Relaxed structures from a DFT study of Ru on Ta's site in Ta3N5 (Cmcm)

They can include metastable forms and reference structures, such as a clean host or a free molecule. Learned potentials proposed many of the starting structures, and made any amorphous part.

A periodic cell (N50RuTa29, charge -1, net moment 2 μB), relaxed in HSE06:
80
Lattice="0 -10.2616 0 0 0 10.2984 -9.6807 -5.1308 0" pbc="T T T"
Ta -7.74 -11.629 0.603
Ta -3.867 -11.634 0.612
Ta -9.679 -6.49 0.638
Ta -5.808 -6.509 0.614
Ta -1.934 -6.499 0.605
N -0.002 -7.097 0.745
N -5.806 -12.242 0.761
N -7.746 -7.105 0.769
N -3.876 -7.112 0.762
N -1.94 -1.976 0.768
N -7.751 -9.782 1.219
N -3.875 -9.782 1.216
N -0.002 -9.77 1.233
N -5.811 -4.653 1.212
N -1.939 -4.65 1.219
N -7.746 -12.681 2.572
Ta -7.777 -8.253 2.58
Ta -3.89 -8.247 2.573
Ta -0.013 -8.229 2.575
N -5.815 -7.571 2.576
N -1.945 -7.551 2.569
Ta -5.818 -3.115 2.573
Ta -1.932 -3.119 2.581
N -0.006 -2.465 2.557
N -3.874 -2.439 2.577
N -7.745 -9.786 3.94
N -3.875 -9.792 3.923
N 0 -9.748 3.902
N -5.808 -4.659 3.921
N -1.937 -4.656 3.937
N -5.803 -12.254 4.38
N -7.76 -7.094 4.386
N -3.882 -7.121 4.383
N -0.002 -7.07 4.387
N -1.923 -1.965 4.391
Ta -7.746 -11.655 4.543
Ta -3.863 -11.644 4.531
Ta -5.817 -6.507 4.53
Ta -1.935 -6.518 4.538
Ta -9.678 -6.427 4.61
Ru -0.017 -8.842 5.714
Ta -7.751 -8.894 5.761
Ta -3.871 -8.9 5.757
Ta -5.815 -3.771 5.763
Ta -1.926 -3.759 5.765
N -7.742 -13.439 5.897
N -9.675 -8.311 5.926
N -5.808 -8.289 5.913
N -1.93 -8.316 5.905
N -3.864 -3.157 5.91
N -3.878 -10.751 6.363
N -7.722 -10.748 6.37
N -9.657 -5.616 6.403
N -5.798 -5.622 6.364
N -1.951 -5.619 6.364
N -5.8 -12.976 7.71
Ta -7.747 -12.296 7.692
Ta -3.858 -12.286 7.716
N -7.735 -7.829 7.733
N -3.87 -7.847 7.716
Ta -5.792 -7.154 7.72
Ta -1.901 -7.16 7.7
Ta -9.664 -7.112 7.714
N -1.93 -2.693 7.727
N -9.675 -12.921 7.758
N -7.737 -10.745 9.072
N -3.869 -10.747 9.076
N -5.8 -5.614 9.078
N -1.933 -5.613 9.07
N -0.004 -0.48 9.104
N -7.736 -13.418 9.532
N -9.677 -8.282 9.542
N -5.806 -8.285 9.536
N -1.938 -8.285 9.532
N -3.866 -3.154 9.531
Ta -7.755 -8.893 9.673
Ta -3.875 -8.892 9.675
Ta 0 -8.888 9.668
Ta -5.809 -3.759 9.677
Ta -1.928 -3.764 9.676

A periodic cell (N50RuTa29, charge -2, net moment 1 μB), relaxed in HSE06:
80
Lattice="0 -10.2616 0 0 0 10.2984 -9.6807 -5.1308 0" pbc="T T T"
Ta -7.742 -11.639 0.601
Ta -3.862 -11.64 0.612
Ta -9.678 -6.495 0.635
Ta -5.809 -6.512 0.615
Ta -1.927 -6.509 0.601
N 0.001 -7.105 0.745
N -5.803 -12.248 0.763
N -7.746 -7.108 0.769
N -3.875 -7.117 0.76
N -1.937 -1.978 0.77
N -9.68 -14.907 1.214
N -7.75 -9.794 1.221
N -3.881 -9.788 1.217
N -5.802 -4.657 1.218
N -1.936 -4.661 1.221
N -7.734 -12.697 2.58
Ta -7.779 -8.261 2.579
Ta -3.894 -8.249 2.574
Ta -0.011 -8.237 2.597
N -5.818 -7.573 2.568
N -1.947 -7.568 2.575
Ta -5.809 -3.117 2.581
Ta -1.925 -3.129 2.584
N -0.002 -2.49 2.55
N -3.865 -2.438 2.575
N -0.003 -9.774 3.847
N -7.721 -9.788 3.941
N -3.871 -9.79 3.924
N -5.806 -4.659 3.926
N -1.962 -4.659 3.94
N -5.788 -12.253 4.373
N -7.76 -7.095 4.386
N -3.892 -7.118 4.368
N 0 -7.025 4.356
N -1.918 -1.97 4.39
Ta -7.743 -11.666 4.548
Ta -3.851 -11.642 4.534
Ta -5.821 -6.507 4.536
Ta -1.934 -6.533 4.553
Ta -9.672 -6.404 4.636
Ru -0.004 -8.838 5.659
Ta -7.748 -8.908 5.758
Ta -3.865 -8.895 5.759
Ta -5.816 -3.761 5.769
Ta -1.926 -3.772 5.757
N -7.708 -13.412 5.902
N -9.674 -8.337 5.923
N -5.814 -8.283 5.916
N -1.973 -8.281 5.909
N -3.857 -3.152 5.912
N -7.724 -10.755 6.38
N -3.868 -10.751 6.366
N -9.669 -5.638 6.421
N -5.804 -5.62 6.365
N -1.942 -5.623 6.378
N -5.79 -12.978 7.725
Ta -7.754 -12.311 7.685
Ta -3.856 -12.288 7.716
N -7.736 -7.844 7.737
N -3.886 -7.849 7.732
Ta -5.8 -7.158 7.72
Ta -1.897 -7.183 7.685
Ta -9.671 -7.122 7.698
N -1.933 -2.703 7.729
N -9.674 -12.927 7.76
N -7.734 -10.749 9.082
N -3.868 -10.749 9.078
N -9.678 -5.623 9.101
N -5.802 -5.619 9.078
N -1.938 -5.621 9.078
N -7.732 -13.431 9.531
N -5.81 -8.286 9.544
N -1.938 -8.299 9.53
N -3.865 -3.157 9.538
N 0 -3.169 9.552
Ta -9.679 -14.03 9.662
Ta -7.761 -8.895 9.672
Ta -3.877 -8.893 9.675
Ta -5.807 -3.767 9.682
Ta -1.927 -3.774 9.677

A periodic cell (N50RuTa29, charge -3), relaxed in HSE06:
80
Lattice="0 -10.2616 0 0 0 10.2984 -9.6807 -5.1308 0" pbc="T T T"
Ta -7.748 -11.632 0.605
Ta -3.859 -11.638 0.613
Ta -9.678 -6.486 0.641
Ta -5.813 -6.51 0.617
Ta -1.921 -6.508 0.606
N -9.68 -12.224 0.734
N -5.802 -12.245 0.762
N -7.747 -7.105 0.772
N -3.879 -7.114 0.758
N -1.937 -1.972 0.774
N -7.751 -9.791 1.228
N -3.882 -9.784 1.217
N 0.001 -9.762 1.191
N -5.801 -4.654 1.218
N -1.935 -4.66 1.223
N -0.003 -2.491 2.549
N -7.727 -12.682 2.576
Ta -7.79 -8.257 2.59
Ta -3.896 -8.241 2.575
Ta -0.011 -8.24 2.616
N -5.825 -7.566 2.57
N -1.956 -7.553 2.571
Ta -5.807 -3.108 2.582
Ta -1.918 -3.124 2.592
N -3.858 -2.433 2.573
N -0.011 -9.781 3.76
N -7.72 -9.782 3.946
N -3.88 -9.786 3.918
N -5.799 -4.655 3.92
N -1.969 -4.653 3.943
N -5.778 -12.246 4.363
N -7.771 -7.067 4.394
N -3.903 -7.112 4.362
N -0.001 -6.997 4.361
N -1.911 -1.95 4.395
Ta -3.847 -11.633 4.538
Ta -5.828 -6.501 4.538
Ta -7.746 -11.678 4.56
Ta -1.935 -6.545 4.565
Ta -9.673 -6.335 4.665
Ru -0.002 -8.867 5.647
Ta -7.758 -8.905 5.757
Ta -3.88 -8.888 5.754
Ta -5.803 -3.758 5.763
Ta -1.919 -3.77 5.753
N -7.667 -13.4 5.888
N -9.675 -8.341 5.926
N -5.827 -8.269 5.912
N -2.016 -8.267 5.899
N -3.848 -3.139 5.91
N -7.72 -10.751 6.384
N -3.871 -10.749 6.368
N -5.798 -5.618 6.367
N -1.947 -5.619 6.383
N -9.674 -5.615 6.485
N -5.781 -12.978 7.73
N -9.673 -12.915 7.746
Ta -7.752 -12.32 7.676
Ta -3.85 -12.286 7.713
N -7.732 -7.859 7.747
N -3.898 -7.851 7.735
Ta -5.807 -7.156 7.717
Ta -1.899 -7.193 7.675
Ta -9.673 -7.11 7.687
N -1.939 -2.71 7.736
N -7.731 -10.75 9.078
N -3.868 -10.745 9.079
N -9.676 -5.624 9.112
N -5.807 -5.616 9.079
N -1.944 -5.619 9.077
N -7.731 -13.43 9.525
N -1.942 -8.3 9.521
N -3.863 -3.154 9.544
N -5.813 -8.284 9.55
N 0 -3.172 9.562
Ta -7.767 -8.898 9.67
Ta -3.882 -8.889 9.676
Ta 0 -8.899 9.655
Ta -5.805 -3.762 9.682
Ta -1.922 -3.773 9.674

A periodic cell (N50RuTa29, charge -1), relaxed in HSE06:
80
Lattice="0 -10.2616 0 0 0 10.2984 -9.6807 -5.1308 0" pbc="T T T"
Ta -7.729 -11.614 0.603
Ta -3.867 -11.622 0.612
Ta -9.678 -6.481 0.641
Ta -5.805 -6.495 0.614
Ta -1.943 -6.484 0.606
N 0 -7.078 0.749
N -5.803 -12.229 0.768
N -7.744 -7.092 0.773
N -3.877 -7.1 0.764
N -1.939 -1.962 0.774
N -9.679 -14.891 1.237
N -7.742 -9.77 1.224
N -3.879 -9.771 1.219
N -5.805 -4.64 1.219
N -1.948 -4.638 1.223
Ta -0.011 -8.185 2.538
N -7.737 -12.682 2.573
Ta -7.773 -8.242 2.578
Ta -3.89 -8.241 2.58
N -5.809 -7.556 2.581
N -1.948 -7.551 2.566
Ta -5.813 -3.108 2.581
Ta -1.933 -3.109 2.584
N -0.003 -2.469 2.562
N -3.875 -2.422 2.586
N -7.731 -9.772 3.941
N -3.855 -9.778 3.933
N -0.003 -9.747 3.91
N -5.821 -4.647 3.933
N -1.948 -4.642 3.941
N -0.001 -7.048 4.343
N -5.813 -12.249 4.397
N -7.749 -7.093 4.396
N -3.869 -7.114 4.394
N -1.931 -1.963 4.397
Ta -7.752 -11.632 4.541
Ta -3.867 -11.631 4.536
Ta -5.807 -6.496 4.538
Ta -1.926 -6.501 4.545
Ta -9.673 -6.478 4.655
Ru -0.001 -8.87 5.572
Ta -7.731 -8.893 5.77
Ta -3.832 -8.885 5.778
Ta -5.844 -3.751 5.78
Ta -1.94 -3.757 5.77
N -7.798 -13.417 5.926
N -9.673 -8.317 5.918
N -5.788 -8.291 5.92
N -1.878 -8.285 5.926
N -3.88 -3.158 5.915
N -7.731 -10.742 6.377
N -3.865 -10.741 6.369
N -9.669 -5.641 6.395
N -5.815 -5.61 6.369
N -1.942 -5.608 6.374
N -5.811 -12.964 7.709
Ta -7.769 -12.28 7.709
Ta -3.868 -12.278 7.72
N -7.733 -7.822 7.729
N -3.861 -7.834 7.716
Ta -9.671 -7.102 7.712
Ta -5.79 -7.147 7.722
Ta -1.882 -7.148 7.711
N -1.936 -2.683 7.724
N -9.674 -12.886 7.814
N -7.73 -10.726 9.086
N -3.872 -10.735 9.08
N -9.68 -5.599 9.107
N -5.798 -5.604 9.08
N -1.938 -5.598 9.082
N -7.729 -13.409 9.548
N -9.679 -8.276 9.549
N -5.805 -8.268 9.538
N -1.941 -8.279 9.547
N -3.869 -3.139 9.534
Ta -7.756 -8.872 9.678
Ta -3.873 -8.879 9.679
Ta 0.001 -8.871 9.661
Ta -5.81 -3.752 9.684
Ta -1.929 -3.749 9.681

A periodic cell (N50RuTa29, charge +1), relaxed in HSE06:
80
Lattice="0 -10.2616 0 0 0 10.2984 -9.6807 -5.1308 0" pbc="T T T"
Ta -7.737 -11.654 0.629
Ta -3.871 -11.639 0.611
Ta -9.674 -6.521 0.621
Ta -5.794 -6.508 0.616
Ta -1.925 -6.518 0.625
N -9.676 -12.27 0.774
N -5.807 -12.255 0.765
N -7.74 -7.126 0.772
N -3.862 -7.122 0.765
N -1.932 -1.994 0.771
N -9.677 -14.941 1.225
N -7.707 -9.794 1.231
N -3.841 -9.791 1.217
N -5.826 -4.662 1.217
N -1.957 -4.661 1.23
N -7.745 -12.694 2.573
Ta -7.677 -8.267 2.58
Ta -3.854 -8.262 2.584
Ta -0.008 -8.263 2.649
N -5.785 -7.593 2.575
N -1.927 -7.565 2.577
N -9.677 -7.537 2.583
Ta -5.838 -3.134 2.589
Ta -2.006 -3.139 2.583
N -3.887 -2.459 2.579
N -7.751 -9.764 3.947
N -3.886 -9.788 3.933
N -5.798 -4.66 3.933
N -1.924 -4.632 3.945
N -9.68 -14.909 3.99
Ta -9.672 -6.55 4.307
N -5.819 -12.257 4.399
N -9.675 -12.209 4.36
N -7.722 -7.082 4.366
N -3.852 -7.12 4.393
N -1.95 -1.954 4.376
Ta -7.768 -11.639 4.55
Ta -3.887 -11.634 4.544
Ta -1.898 -6.503 4.55
Ta -5.775 -6.504 4.555
Ta -7.743 -8.856 5.76
Ta -3.842 -8.895 5.76
Ta -5.835 -3.765 5.762
Ta -1.931 -3.72 5.763
N -7.775 -13.417 5.902
N -5.804 -8.293 5.922
N -1.892 -8.283 5.901
N -9.671 -8.086 5.907
N -3.864 -3.159 5.919
Ru -9.676 -14.126 5.961
N -7.763 -10.717 6.37
N -3.854 -10.745 6.372
N -5.806 -5.618 6.372
N -1.897 -5.585 6.37
N -9.674 -5.376 6.566
N -9.67 -12.968 7.663
N -5.815 -12.955 7.711
Ta -7.727 -12.261 7.707
Ta -3.868 -12.283 7.722
N -7.733 -7.825 7.748
N -3.851 -7.819 7.71
Ta -5.782 -7.155 7.731
Ta -1.923 -7.131 7.701
N -1.934 -2.696 7.742
Ta -9.663 -7.228 7.867
N -3.861 -10.753 9.086
N -7.745 -10.749 9.088
N -9.67 -5.628 9.07
N -5.809 -5.624 9.087
N -1.928 -5.618 9.088
N -7.754 -13.41 9.526
N -9.673 -8.32 9.544
N -5.781 -8.304 9.532
N -1.911 -8.28 9.523
N -3.884 -3.171 9.53
Ta -9.678 -14.008 9.749
Ta -7.696 -8.921 9.703
Ta -3.847 -8.899 9.69
Ta -5.823 -3.767 9.689
Ta -1.976 -3.787 9.7

A periodic cell (N50RuTa29, charge +3), relaxed in HSE06:
80
Lattice="0 -10.2616 0 0 0 10.2984 -9.6807 -5.1308 0" pbc="T T T"
Ta -7.737 -11.639 0.602
Ta -3.878 -11.64 0.606
Ta -9.623 -6.5 0.618
Ta -5.745 -6.493 0.616
Ta -1.904 -6.538 0.686
N -1.908 -1.987 0.743
N -9.655 -12.276 0.755
N -5.811 -12.257 0.761
N -7.697 -7.114 0.756
N -3.834 -7.125 0.791
N -9.662 -14.933 1.182
N -7.678 -9.787 1.214
N -3.833 -9.791 1.214
N -5.831 -4.658 1.212
N -1.971 -4.655 1.233
Ta -7.634 -8.268 2.545
N -9.653 -7.526 2.529
Ta -1.996 -3.108 2.534
Ta -9.638 -13.466 2.64
N -7.762 -12.694 2.604
Ta -3.822 -8.291 2.611
N -5.738 -7.603 2.59
N -1.887 -7.566 2.58
Ta -5.828 -3.131 2.561
N -3.879 -2.458 2.553
N -7.804 -9.758 3.933
N -3.84 -9.806 3.938
N -5.715 -4.654 3.919
N -1.847 -4.605 3.9
N -9.543 -14.94 3.987
N -7.692 -7.08 4.331
Ta -9.634 -6.568 4.25
N -5.805 -12.236 4.357
Ta -1.898 -6.387 4.432
N -1.936 -2.006 4.364
Ta -3.886 -11.656 4.522
Ta -7.723 -11.619 4.527
N -3.781 -7.18 4.488
N -0.03 -7.178 4.479
Ta -5.76 -6.472 4.525
Ta -7.821 -8.845 5.749
Ru -9.519 -13.865 5.803
Ta -4.092 -8.93 5.79
Ta -5.789 -3.751 5.772
Ta -1.919 -3.673 5.792
N -7.66 -13.346 5.889
N -5.897 -8.322 5.915
N -9.671 -7.952 5.917
N -3.829 -3.171 5.897
N -1.873 -9.228 5.989
N -1.167 -10.094 6.328
N -1.887 -5.653 6.294
N -5.819 -5.624 6.347
N -4.071 -10.796 6.359
N -7.83 -10.695 6.362
N -3.768 -7.816 7.564
N -5.783 -12.987 7.722
Ta -3.893 -12.28 7.723
Ta -7.756 -12.246 7.685
N -0.018 -7.72 7.729
Ta -5.772 -7.116 7.745
N -1.938 -2.752 7.742
N -7.71 -7.796 7.765
Ta -1.883 -6.955 7.83
Ta -9.661 -7.243 7.933
N -9.645 -5.61 8.981
N -3.809 -10.754 9.079
N -7.674 -10.738 9.08
N -5.746 -5.62 9.079
N -1.898 -5.586 9.122
N -7.74 -13.407 9.502
N -9.649 -8.324 9.542
N -5.721 -8.29 9.502
N -1.914 -8.255 9.55
N -3.878 -3.159 9.56
Ta -9.662 -13.975 9.677
Ta -7.633 -8.906 9.677
Ta -3.805 -8.911 9.707
Ta -5.822 -3.753 9.674
Ta -1.992 -3.727 9.739

A periodic cell (N50RuTa29, charge +3, net moment 2 μB), relaxed in DD-RSH-CAM:
80
Lattice="0 -10.2616 0 0 0 10.2984 -9.6807 -5.1308 0" pbc="T T T"
Ta -7.738 -11.629 0.6
Ta -3.882 -11.636 0.597
Ta -9.62 -6.481 0.617
Ta -5.75 -6.488 0.605
Ta -1.921 -6.522 0.678
N -1.908 -1.98 0.738
N -9.663 -12.257 0.766
N -5.813 -12.253 0.756
N -7.697 -7.108 0.753
N -3.842 -7.123 0.782
N -9.658 -14.917 1.197
N -7.673 -9.775 1.203
N -3.836 -9.791 1.21
N -5.829 -4.654 1.206
N -1.99 -4.642 1.226
Ta -7.631 -8.265 2.546
N -9.651 -7.519 2.532
Ta -2.004 -3.092 2.53
Ta -9.649 -13.411 2.627
N -7.752 -12.697 2.583
Ta -3.818 -8.297 2.613
N -5.738 -7.607 2.587
N -1.908 -7.553 2.561
Ta -5.833 -3.129 2.565
N -3.884 -2.449 2.553
N -7.762 -9.752 3.935
N -5.72 -4.665 3.916
N -1.855 -4.58 3.896
N -9.585 -14.931 3.983
N -3.796 -9.806 3.952
Ta -9.628 -6.578 4.249
N -7.685 -7.081 4.343
N -5.821 -12.259 4.367
N -0.025 -7.104 4.397
Ta -1.882 -6.368 4.411
N -1.94 -1.994 4.371
Ta -3.897 -11.656 4.523
Ta -7.75 -11.612 4.528
N -3.772 -7.19 4.484
Ta -5.743 -6.486 4.516
Ru -9.531 -13.981 5.77
Ta -4.058 -8.926 5.814
Ta -7.807 -8.84 5.753
Ta -5.789 -3.763 5.767
Ta -1.917 -3.67 5.792
N -7.689 -13.369 5.899
N -5.868 -8.349 5.92
N -9.668 -7.96 5.911
N -3.836 -3.174 5.903
N -1.815 -9.462 6.182
N -5.809 -5.635 6.338
N -1.882 -5.649 6.282
N -4.112 -10.804 6.358
N -7.844 -10.693 6.356
N -1.051 -10.262 6.534
N -3.75 -7.807 7.561
N -5.802 -12.984 7.709
Ta -3.911 -12.279 7.714
Ta -7.764 -12.237 7.686
N -7.715 -7.767 7.747
N -0.024 -7.737 7.682
Ta -5.775 -7.114 7.738
N -1.942 -2.747 7.738
Ta -1.869 -6.939 7.824
Ta -9.679 -7.193 7.909
N -9.64 -5.59 9.017
N -7.711 -10.726 9.073
N -3.814 -10.748 9.075
N -5.755 -5.614 9.073
N -1.878 -5.57 9.116
N -7.749 -13.39 9.498
N -9.652 -8.294 9.516
N -5.727 -8.29 9.488
N -1.911 -8.245 9.546
N -3.887 -3.157 9.547
Ta -9.666 -13.969 9.695
Ta -7.65 -8.89 9.663
Ta -3.805 -8.904 9.704
Ta -5.827 -3.747 9.674
Ta -1.987 -3.705 9.728

A periodic cell (N50RuTa29, charge +2, net moment 1 μB), relaxed in DD-RSH-CAM:
80
Lattice="0 -10.2616 0 0 0 10.2984 -9.6807 -5.1308 0" pbc="T T T"
Ta -7.726 -11.658 0.625
Ta -3.872 -11.64 0.609
Ta -9.672 -6.526 0.632
Ta -5.791 -6.508 0.611
Ta -1.937 -6.521 0.625
N -9.677 -12.273 0.781
N -5.805 -12.263 0.767
N -7.739 -7.132 0.775
N -3.863 -7.13 0.767
N -1.931 -2.001 0.773
N -9.676 -14.943 1.246
N -7.694 -9.8 1.224
N -3.837 -9.795 1.215
N -5.831 -4.665 1.216
N -1.97 -4.666 1.226
N -7.747 -12.705 2.575
Ta -7.663 -8.28 2.57
Ta -3.85 -8.275 2.588
Ta -0.005 -8.231 2.612
N -5.779 -7.601 2.578
N -1.927 -7.573 2.575
N -9.676 -7.545 2.584
Ta -5.838 -3.145 2.589
Ta -2.019 -3.148 2.575
N -3.894 -2.47 2.58
N -7.752 -9.767 3.945
N -3.881 -9.798 3.938
N -5.795 -4.67 3.937
N -1.919 -4.635 3.946
N -9.669 -14.893 4.073
N -9.675 -12.218 4.346
Ta -9.67 -6.599 4.31
N -5.83 -12.267 4.405
N -7.72 -7.093 4.367
N -3.84 -7.135 4.405
N -1.951 -1.958 4.371
Ta -7.769 -11.629 4.543
Ta -3.896 -11.644 4.54
Ta -5.766 -6.514 4.542
Ta -1.893 -6.495 4.541
Ta -7.738 -8.86 5.766
Ta -3.855 -8.906 5.772
Ta -5.825 -3.776 5.771
Ta -1.934 -3.721 5.772
N -7.809 -13.436 5.904
Ru -0.001 -9.001 5.915
N -5.8 -8.311 5.921
N -1.856 -8.306 5.901
N -9.67 -8.069 5.899
N -3.867 -3.177 5.918
N -3.861 -10.756 6.367
N -7.776 -10.724 6.367
N -5.808 -5.627 6.365
N -1.887 -5.59 6.365
N 0 -0.225 6.613
N -9.67 -12.966 7.673
N -5.824 -12.961 7.699
Ta -7.737 -12.256 7.713
Ta -3.871 -12.288 7.724
N -7.729 -7.829 7.742
N -3.836 -7.824 7.695
Ta -5.773 -7.158 7.729
Ta -1.908 -7.12 7.711
N -1.933 -2.701 7.739
Ta -9.659 -7.225 7.877
N -7.74 -10.75 9.091
N -3.859 -10.76 9.083
N -9.669 -5.624 9.073
N -5.805 -5.63 9.083
N -1.928 -5.619 9.088
N -7.756 -13.41 9.527
N -9.672 -8.317 9.544
N -5.774 -8.307 9.524
N -1.907 -8.28 9.524
N -3.889 -3.174 9.525
Ta -9.676 -14.007 9.749
Ta -7.689 -8.914 9.697
Ta -3.84 -8.906 9.688
Ta -5.827 -3.775 9.686
Ta -1.98 -3.782 9.698

A periodic cell (N50RuTa29, charge +1, net moment 2 μB), relaxed in DD-RSH-CAM:
80
Lattice="0 -10.2616 0 0 0 10.2984 -9.6807 -5.1308 0" pbc="T T T"
Ta -7.731 -11.641 0.615
Ta -3.87 -11.634 0.606
Ta -9.678 -6.486 0.634
Ta -5.804 -6.499 0.607
Ta -1.946 -6.507 0.617
N -5.804 -12.247 0.763
N -7.748 -7.115 0.768
N -3.879 -7.115 0.762
N -0.002 -7.108 0.762
N -1.933 -1.983 0.767
N -7.727 -9.779 1.215
N -3.861 -9.784 1.21
N -0.002 -9.782 1.249
N -5.821 -4.653 1.211
N -1.957 -4.647 1.214
N -7.746 -12.69 2.563
Ta -7.726 -8.257 2.571
Ta -3.874 -8.261 2.578
Ta -0.012 -8.217 2.555
N -5.802 -7.582 2.578
N -1.941 -7.556 2.563
Ta -5.831 -3.129 2.577
Ta -1.977 -3.126 2.574
N -3.884 -2.45 2.579
N -0.002 -2.405 2.599
N -7.76 -9.772 3.936
N -3.872 -9.792 3.929
N -5.81 -4.665 3.929
N -1.922 -4.64 3.935
N 0.001 -9.759 3.989
N 0 -7.099 4.349
N -5.83 -12.261 4.398
N -7.737 -7.102 4.386
N -3.852 -7.128 4.4
N -1.948 -1.97 4.387
Ta -7.772 -11.633 4.532
Ta -3.891 -11.638 4.53
Ta -9.676 -6.561 4.456
Ta -5.784 -6.512 4.532
Ta -1.904 -6.499 4.531
Ru -0.004 -8.986 5.745
Ta -7.745 -8.883 5.766
Ta -3.859 -8.898 5.77
Ta -5.829 -3.768 5.762
Ta -1.94 -3.749 5.771
N -7.833 -13.428 5.899
N -5.797 -8.312 5.914
N -1.837 -8.298 5.891
N -9.678 -8.188 5.913
N -3.881 -3.176 5.916
N -3.874 -10.75 6.361
N -7.766 -10.737 6.363
N -5.809 -5.621 6.357
N -1.91 -5.607 6.361
N -9.674 -5.496 6.38
N -5.835 -12.966 7.691
Ta -7.765 -12.271 7.719
Ta -3.877 -12.281 7.718
N -7.737 -7.799 7.719
N -3.837 -7.833 7.683
Ta -5.777 -7.15 7.719
Ta -1.885 -7.136 7.721
N -1.936 -2.674 7.718
N -9.676 -12.963 7.76
Ta -9.663 -7.164 7.805
N -7.751 -10.739 9.081
N -3.873 -10.749 9.077
N -9.674 -5.611 9.085
N -5.801 -5.619 9.074
N -1.921 -5.608 9.079
N -7.744 -13.406 9.542
N -9.677 -8.283 9.521
N -5.793 -8.289 9.516
N -1.932 -8.276 9.539
N -3.882 -3.158 9.518
Ta -7.726 -8.895 9.687
Ta -3.861 -8.895 9.68
Ta -0.001 -8.876 9.678
Ta -5.822 -3.765 9.677
Ta -1.958 -3.763 9.685

A periodic cell (N50RuTa29, net moment 3 μB), relaxed in DD-RSH-CAM:
80
Lattice="0 -10.2616 0 0 0 10.2984 -9.6807 -5.1308 0" pbc="T T T"
Ta -7.736 -11.619 0.612
Ta -3.865 -11.625 0.614
Ta -9.677 -6.487 0.634
Ta -5.806 -6.497 0.616
Ta -1.934 -6.49 0.614
N -9.679 -12.227 0.765
N -5.806 -12.232 0.769
N -7.747 -7.1 0.77
N -3.873 -7.102 0.768
N -1.934 -1.968 0.771
N -7.75 -9.769 1.218
N -3.868 -9.774 1.216
N -5.816 -4.644 1.215
N -1.933 -4.638 1.217
N -0.002 -9.768 1.251
N -7.749 -12.679 2.581
Ta -7.757 -8.246 2.576
Ta -3.882 -8.246 2.575
Ta -0.011 -8.228 2.575
N -5.81 -7.572 2.577
N -1.935 -7.545 2.578
Ta -5.821 -3.114 2.575
Ta -1.945 -3.114 2.577
N -3.873 -2.441 2.578
N -0.001 -2.409 2.587
N -7.762 -9.777 3.941
N -3.872 -9.785 3.928
N -5.806 -4.652 3.927
N -1.916 -4.645 3.939
N -0.005 -9.733 3.98
N -5.81 -12.244 4.387
N -7.747 -7.096 4.384
N -3.874 -7.114 4.387
N -0.003 -7.109 4.416
N -1.933 -1.967 4.386
Ta -7.743 -11.638 4.542
Ta -3.87 -11.636 4.532
Ta -5.805 -6.499 4.534
Ta -1.936 -6.502 4.544
Ta -9.676 -6.49 4.555
Ru -0.004 -8.852 5.743
Ta -7.745 -8.883 5.769
Ta -3.873 -8.898 5.761
Ta -5.809 -3.768 5.766
Ta -1.933 -3.749 5.77
N -7.741 -13.434 5.909
N -5.812 -8.283 5.919
N -1.932 -8.304 5.913
N -9.675 -8.234 5.92
N -3.861 -3.154 5.916
N -7.741 -10.738 6.372
N -3.878 -10.744 6.364
N -5.798 -5.614 6.365
N -1.938 -5.607 6.371
N -9.672 -5.539 6.373
N -9.675 -12.953 7.724
N -5.806 -12.955 7.712
Ta -7.739 -12.278 7.709
Ta -3.858 -12.269 7.721
N -7.743 -7.806 7.73
N -3.866 -7.826 7.716
Ta -9.666 -7.086 7.732
Ta -5.793 -7.139 7.723
Ta -1.913 -7.147 7.712
N -1.926 -2.672 7.723
N -7.747 -10.732 9.079
N -3.867 -10.736 9.08
N -9.676 -5.586 9.099
N -5.802 -5.604 9.081
N -1.923 -5.601 9.078
N -7.74 -13.401 9.535
N -9.678 -8.254 9.525
N -5.805 -8.277 9.533
N -1.933 -8.27 9.535
N -3.868 -3.146 9.53
Ta -7.75 -8.878 9.672
Ta -3.872 -8.882 9.678
Ta 0 -8.867 9.684
Ta -5.81 -3.75 9.679
Ta -1.932 -3.75 9.675

A periodic cell (N50RuTa29, charge -1, net moment 2 μB), relaxed in DD-RSH-CAM:
80
Lattice="0 -10.2616 0 0 0 10.2984 -9.6807 -5.1308 0" pbc="T T T"
Ta -7.74 -11.631 0.606
Ta -3.866 -11.636 0.612
Ta -9.677 -6.496 0.634
Ta -5.807 -6.505 0.613
Ta -1.932 -6.503 0.607
N -0.001 -7.1 0.749
N -5.806 -12.245 0.764
N -7.744 -7.105 0.768
N -3.876 -7.114 0.763
N -1.938 -1.975 0.767
N -7.75 -9.784 1.216
N -3.876 -9.784 1.214
N 0 -9.776 1.234
N -5.809 -4.652 1.215
N -1.938 -4.653 1.214
N -7.744 -12.688 2.574
Ta -7.775 -8.256 2.575
Ta -3.889 -8.25 2.571
Ta -0.012 -8.237 2.577
N -5.813 -7.573 2.573
N -1.942 -7.557 2.573
Ta -5.816 -3.118 2.575
Ta -1.931 -3.123 2.575
N -0.003 -2.466 2.555
N -3.871 -2.44 2.576
N -7.741 -9.785 3.937
N -3.873 -9.792 3.924
N -0.001 -9.746 3.918
N -5.806 -4.66 3.925
N -1.937 -4.653 3.933
N -5.802 -12.253 4.379
N -7.758 -7.1 4.381
N -3.88 -7.123 4.38
N -0.002 -7.069 4.386
N -1.924 -1.973 4.385
Ta -7.744 -11.652 4.544
Ta -3.862 -11.643 4.53
Ta -5.816 -6.51 4.529
Ta -1.935 -6.511 4.539
Ta -9.676 -6.432 4.607
Ru -0.022 -8.824 5.719
Ta -7.751 -8.899 5.759
Ta -3.874 -8.903 5.757
Ta -5.815 -3.768 5.765
Ta -1.926 -3.765 5.763
N -7.74 -13.431 5.901
N -9.675 -8.305 5.926
N -5.811 -8.288 5.914
N -1.936 -8.306 5.909
N -3.862 -3.155 5.912
N -3.878 -10.751 6.363
N -7.727 -10.75 6.372
N -9.662 -5.614 6.392
N -5.8 -5.62 6.361
N -1.95 -5.62 6.368
N -5.8 -12.974 7.715
Ta -7.748 -12.293 7.697
Ta -3.859 -12.284 7.717
N -7.738 -7.826 7.73
N -3.873 -7.844 7.717
Ta -5.794 -7.151 7.718
Ta -1.904 -7.157 7.706
Ta -9.666 -7.108 7.711
N -1.931 -2.69 7.723
N -9.677 -12.917 7.759
N -7.736 -10.743 9.077
N -3.87 -10.745 9.077
N -5.8 -5.616 9.075
N -1.935 -5.61 9.076
N -0.001 -0.475 9.102
N -7.736 -13.419 9.532
N -9.678 -8.282 9.54
N -5.807 -8.283 9.535
N -1.938 -8.287 9.532
N -3.868 -3.153 9.531
Ta -7.757 -8.891 9.67
Ta -3.876 -8.891 9.674
Ta 0 -8.884 9.669
Ta -5.809 -3.764 9.678
Ta -1.929 -3.759 9.674
